Relaxed structures: Ag3Zn

The outermost plane of Ag on both faces of a (111) film of Ag3Zn was replaced by Sn or Pt. The film has 16 atoms in its cell. They relaxed, at the in-plane lattice that an earlier step gave it.

A (111) film of Ag3Zn, about 9 Å thick, relaxed in PBEsol (VASP):
16
Lattice="5.6555 0 0 -2.8278 4.8978 0 0 0 19.9266" pbc="T T F"
Ag 0 1.642 6.5
Zn 2.828 1.633 6.535
Ag -1.406 4.077 6.5
Ag 1.406 4.077 6.5
Ag 1.407 0.812 8.821
Ag 4.249 0.812 8.821
Zn 0 3.265 8.777
Ag 2.828 3.274 8.821
Zn 0 0 11.149
Ag -1.407 2.453 11.106
Ag 1.407 2.453 11.106
Ag 0 4.889 11.106
Ag 0 1.623 13.426
Zn 2.828 1.633 13.392
Ag -1.422 4.086 13.426
Ag 1.422 4.086 13.426

A (111) film of Ag3Zn, about 9 Å thick, with Sn for the outermost Ag, relaxed in PBEsol (VASP):
16
Lattice="5.6555 0 0 -2.8278 4.8978 0 0 0 19.925" pbc="T T F"
Sn 0 1.636 6.195
Sn -1.411 4.08 6.195
Sn 1.411 4.08 6.195
Zn 2.828 1.633 6.642
Ag 1.399 0.808 8.797
Ag 4.256 0.808 8.797
Zn 0 3.265 8.839
Ag 2.828 3.282 8.797
Zn 0 0 11.086
Ag -1.399 2.457 11.128
Ag 1.399 2.457 11.128
Ag 0 4.881 11.128
Zn 2.828 1.633 13.283
Sn 0 1.629 13.73
Sn -1.417 4.083 13.73
Sn 1.417 4.083 13.73

A (111) film of Ag3Zn, about 9 Å thick, with Pt for the outermost Ag, relaxed in PBEsol (VASP):
16
Lattice="5.6555 0 0 -2.8278 4.8978 0 0 0 19.925" pbc="T T F"
Zn 2.828 1.633 6.517
Pt 0 1.641 6.621
Pt -1.407 4.077 6.621
Pt 1.407 4.077 6.621
Zn 0 3.265 8.648
Ag 1.407 0.812 8.858
Ag 4.249 0.812 8.858
Ag 2.828 3.273 8.858
Ag -1.407 2.453 11.067
Ag 1.407 2.453 11.067
Ag 0 4.89 11.067
Zn 0 0 11.277
Pt 0 1.625 13.304
Pt -1.421 4.086 13.304
Pt 1.421 4.086 13.304
Zn 2.828 1.633 13.408
